Relaxed structures: Ge7Si5

In Ge7Si5, every Si atom was replaced by C or Sn. Each began in the structure of Ge7Si5, and the atoms and the lattice relaxed within its symmetry.

Ge7C5 (R3), relaxed in PBEsol (VASP):
{"group": "R3", "cell": {"a": 5.779, "c": 16.899}, "sites": [["C", "3a", 0, 0, 0.147], ["C", "3a", 0, 0, 0.3659], ["C", "3a", 0, 0, 0.4591], ["C", "3a", 0, 0, 0.7075], ["C", "3a", 0, 0, 0.8017], ["Ge", "3a", 0, 0, 0.0302], ["Ge", "9b", 0.0105, 0.3399, 0.1757], ["Ge", "9b", 0.0547, 0.3398, 0.3206]]}

Ge7Sn5 (R3), relaxed in PBEsol (VASP):
{"group": "R3", "cell": {"a": 7.37, "c": 21.06}, "sites": [["Ge", "3a", 0, 0, 0.0165], ["Ge", "9b", 0.0006, 0.3383, 0.5255], ["Ge", "9b", 0.004, 0.3193, 0.9763], ["Sn", "3a", 0, 0, 0.1449], ["Sn", "3a", 0, 0, 0.3525], ["Sn", "3a", 0, 0, 0.4863], ["Sn", "3a", 0, 0, 0.6806], ["Sn", "3a", 0, 0, 0.8138]]}
